Relaxed structures: Ba5SSe4

Films of Ba5SSe4 with (100) faces were cut to different thicknesses. Each has the bulk's composition, and bare surfaces. Indices refer to the conventional cell of the ordered crystal (Immm). On the cubic axes of the simpler crystal in which S and Se aren't told apart, (100) is of the type {110}. The in-plane lattice was held at the bulk's, and all atoms relaxed.

The (100) surface of Ba5SSe4 (Immm), 4.6 Å film, relaxed in HSE06:
20
Lattice="23.3032 0 0 0 6.5946 0 0 0 15.2984" pbc="T T F"
Ba 0 0 3.558
S 0 3.297 3.691
Se 2.944 0 4.583
Se 20.359 0 4.583
Ba 2.836 3.297 4.659
Ba 20.467 3.297 4.659
Ba 4.308 0 7.402
Ba 18.995 0 7.402
Se 4.237 3.297 7.483
Se 19.066 3.297 7.483
Se 7.414 0 7.815
Se 15.889 0 7.815
Ba 7.344 3.297 7.896
Ba 15.959 3.297 7.896
Ba 8.816 0 10.64
Ba 14.487 0 10.64
Se 8.708 3.297 10.716
Se 14.596 3.297 10.716
S 11.652 0 11.607
Ba 11.652 3.297 11.741

The (100) surface of Ba5SSe4 (Immm), 4.6 Å film, relaxed in PBEsol:
20
Lattice="23.002 0 0 0 6.5095 0 0 0 15.2984" pbc="T T F"
Ba 0 0 3.621
S 0 3.255 3.768
Se 2.917 0 4.634
Se 20.085 0 4.634
Ba 2.835 3.255 4.668
Ba 20.167 3.255 4.668
Ba 4.228 0 7.443
Ba 18.774 0 7.443
Se 4.201 3.255 7.466
Se 18.801 3.255 7.466
Se 7.3 0 7.832
Se 15.702 0 7.832
Ba 7.273 3.255 7.855
Ba 15.729 3.255 7.855
Ba 8.666 0 10.63
Ba 14.336 0 10.63
Se 8.584 3.255 10.664
Se 14.418 3.255 10.664
S 11.501 0 11.53
Ba 11.501 3.255 11.677

The (100) surface of Ba5SSe4 (Immm), 4.6 Å film, relaxed in r2SCAN:
20
Lattice="23.3476 0 0 0 6.607 0 0 0 15.2984" pbc="T T F"
Ba 0 0 3.562
S 0 3.303 3.7
Se 2.952 0 4.595
Se 20.395 0 4.595
Ba 2.857 3.303 4.654
Ba 20.491 3.303 4.654
Ba 4.304 0 7.431
Ba 19.044 0 7.431
Se 4.253 3.303 7.488
Se 19.095 3.303 7.488
Se 7.421 0 7.81
Se 15.927 0 7.81
Ba 7.37 3.303 7.868
Ba 15.977 3.303 7.868
Ba 8.817 0 10.645
Ba 14.531 0 10.645
Se 8.722 3.303 10.703
Se 14.626 3.303 10.703
S 11.674 0 11.599
Ba 11.674 3.303 11.736

The (100) surface of Ba5SSe4 (Immm), 6.9 Å film, relaxed in HSE06:
30
Lattice="23.3032 0 0 0 6.5946 0 0 0 17.5968" pbc="T T F"
Se 2.321 0 6.521
Se 7.008 0 6.502
Se 16.295 0 6.502
Se 20.982 0 6.521
Ba 2.266 3.297 6.637
Ba 6.978 3.297 6.583
Ba 11.652 3.297 6.603
Ba 16.325 3.297 6.583
Ba 21.037 3.297 6.637
S 11.652 0 6.652
Ba 0 0 8.798
Ba 4.681 0 8.798
Ba 9.393 0 8.798
Ba 13.91 0 8.798
Ba 18.623 0 8.798
S 0 3.297 8.798
Se 4.641 3.297 8.798
Se 9.32 3.297 8.798
Se 13.984 3.297 8.798
Se 18.662 3.297 8.798
S 11.652 0 10.945
Ba 2.266 3.297 10.96
Ba 6.978 3.297 11.014
Ba 11.652 3.297 10.993
Ba 16.325 3.297 11.014
Ba 21.037 3.297 10.96
Se 2.321 0 11.076
Se 7.008 0 11.095
Se 16.295 0 11.095
Se 20.982 0 11.076

The (100) surface of Ba5SSe4 (Immm), 6.9 Å film, relaxed in PBEsol:
30
Lattice="23.002 0 0 0 6.5095 0 0 0 17.5968" pbc="T T F"
Se 6.918 0 6.536
Se 16.084 0 6.536
Se 2.294 0 6.552
Se 20.708 0 6.552
Ba 6.887 3.255 6.601
Ba 11.501 3.255 6.621
Ba 16.115 3.255 6.601
S 11.501 0 6.679
Ba 2.236 3.255 6.654
Ba 20.766 3.255 6.654
Ba 0 0 8.798
Ba 4.62 0 8.798
Ba 9.268 0 8.798
Ba 13.734 0 8.798
Ba 18.382 0 8.798
S 0 3.255 8.798
Se 4.581 3.255 8.798
Se 9.197 3.255 8.798
Se 13.805 3.255 8.798
Se 18.421 3.255 8.798
S 11.501 0 10.918
Ba 2.236 3.255 10.942
Ba 20.766 3.255 10.942
Se 2.294 0 11.045
Se 20.708 0 11.045
Ba 6.887 3.255 10.995
Ba 11.501 3.255 10.976
Ba 16.115 3.255 10.995
Se 6.918 0 11.061
Se 16.084 0 11.061

The (100) surface of Ba5SSe4 (Immm), 6.9 Å film, relaxed in r2SCAN:
30
Lattice="23.3476 0 0 0 6.607 0 0 0 17.5968" pbc="T T F"
Se 2.326 0 6.519
Se 7.022 0 6.501
Se 16.326 0 6.501
Se 21.021 0 6.519
S 11.674 0 6.646
Ba 2.272 3.303 6.625
Ba 6.992 3.303 6.573
Ba 11.674 3.303 6.592
Ba 16.356 3.303 6.573
Ba 21.076 3.303 6.625
Ba 0 0 8.798
Ba 4.689 0 8.798
Ba 9.408 0 8.798
Ba 13.94 0 8.798
Ba 18.659 0 8.798
S 0 3.303 8.798
Se 4.65 3.303 8.798
Se 9.337 3.303 8.798
Se 14.011 3.303 8.798
Se 18.697 3.303 8.798
S 11.674 0 10.951
Ba 2.272 3.303 10.972
Ba 6.992 3.303 11.024
Ba 11.674 3.303 11.005
Ba 16.356 3.303 11.024
Ba 21.076 3.303 10.972
Se 2.326 0 11.078
Se 7.022 0 11.096
Se 16.326 0 11.096
Se 21.021 0 11.078

The (100) surface of Ba5SSe4 (Immm), 9.2 Å film, relaxed in HSE06:
40
Lattice="23.3032 0 0 0 6.5946 0 0 0 19.8951" pbc="T T F"
Se 2.321 0 6.538
Se 7.032 0 6.517
Se 16.272 0 6.517
Se 20.982 0 6.538
Ba 6.981 3.297 6.584
Ba 11.652 3.297 6.608
Ba 16.322 3.297 6.584
S 11.652 0 6.697
Ba 2.261 3.297 6.653
Ba 21.042 3.297 6.653
Ba 0 0 8.683
Ba 4.681 0 8.656
Ba 9.379 0 8.675
Ba 13.924 0 8.675
Ba 18.622 0 8.656
S 0 3.297 8.665
Se 4.655 3.297 8.689
Se 9.322 3.297 8.69
Se 13.981 3.297 8.69
Se 18.649 3.297 8.689
Se 2.329 0 11.205
Se 6.997 0 11.206
S 11.652 0 11.23
Se 16.306 0 11.206
Se 20.974 0 11.205
Ba 2.272 3.297 11.22
Ba 6.971 3.297 11.24
Ba 11.652 3.297 11.212
Ba 16.332 3.297 11.24
Ba 21.031 3.297 11.22
Ba 9.39 0 13.242
Ba 13.913 0 13.242
S 0 3.297 13.198
Ba 0 0 13.287
Ba 4.67 0 13.311
Ba 18.633 0 13.311
Se 4.62 3.297 13.379
Se 9.33 3.297 13.358
Se 13.973 3.297 13.358
Se 18.683 3.297 13.379

The (100) surface of Ba5SSe4 (Immm), 9.2 Å film, relaxed in PBEsol:
40
Lattice="23.002 0 0 0 6.5095 0 0 0 19.8951" pbc="T T F"
Se 2.292 0 6.597
Se 6.941 0 6.581
Se 16.061 0 6.581
Se 20.71 0 6.597
Ba 6.889 3.254 6.606
Ba 11.501 3.254 6.63
Ba 16.113 3.254 6.606
S 11.501 0 6.746
Ba 2.23 3.254 6.675
Ba 20.772 3.254 6.675
Ba 0 0 8.724
Ba 4.62 0 8.699
Ba 9.259 0 8.716
Ba 13.743 0 8.716
Ba 18.382 0 8.699
S 0 3.254 8.683
Se 4.593 3.254 8.698
Se 9.198 3.254 8.7
Se 13.804 3.254 8.7
Se 18.409 3.254 8.698
Se 2.303 0 11.195
Se 6.908 0 11.197
S 11.501 0 11.212
Se 16.094 0 11.197
Se 20.699 0 11.195
Ba 2.242 3.254 11.179
Ba 6.881 3.254 11.196
Ba 11.501 3.254 11.171
Ba 16.121 3.254 11.196
Ba 20.76 3.254 11.179
S 0 3.254 13.149
Ba 9.271 0 13.22
Ba 13.731 0 13.22
Ba 0 0 13.265
Ba 4.612 0 13.289
Ba 18.39 0 13.289
Se 4.56 3.254 13.314
Se 9.209 3.254 13.298
Se 13.793 3.254 13.298
Se 18.442 3.254 13.314

The (100) surface of Ba5SSe4 (Immm), 9.2 Å film, relaxed in r2SCAN:
40
Lattice="23.3476 0 0 0 6.607 0 0 0 19.8951" pbc="T T F"
Se 2.325 0 6.537
Se 7.045 0 6.518
Se 16.303 0 6.518
Se 21.023 0 6.537
Ba 2.266 3.303 6.638
Ba 6.994 3.303 6.571
Ba 11.674 3.303 6.595
Ba 16.353 3.303 6.571
Ba 21.082 3.303 6.638
S 11.674 0 6.691
Ba 0 0 8.692
Ba 4.689 0 8.664
Ba 9.397 0 8.685
Ba 13.951 0 8.685
Ba 18.659 0 8.664
S 0 3.303 8.672
Se 4.662 3.303 8.689
Se 9.339 3.303 8.692
Se 14.009 3.303 8.692
Se 18.685 3.303 8.689
Se 2.335 0 11.204
Se 7.012 0 11.206
S 11.674 0 11.223
Se 16.336 0 11.206
Se 21.013 0 11.204
Ba 2.277 3.303 11.211
Ba 6.985 3.303 11.231
Ba 11.674 3.303 11.203
Ba 16.363 3.303 11.231
Ba 21.07 3.303 11.211
S 0 3.303 13.204
Ba 0 0 13.3
Ba 4.68 0 13.324
Ba 9.408 0 13.257
Ba 13.939 0 13.257
Ba 18.668 0 13.324
Se 4.629 3.303 13.377
Se 9.349 3.303 13.358
Se 13.999 3.303 13.358
Se 18.718 3.303 13.377
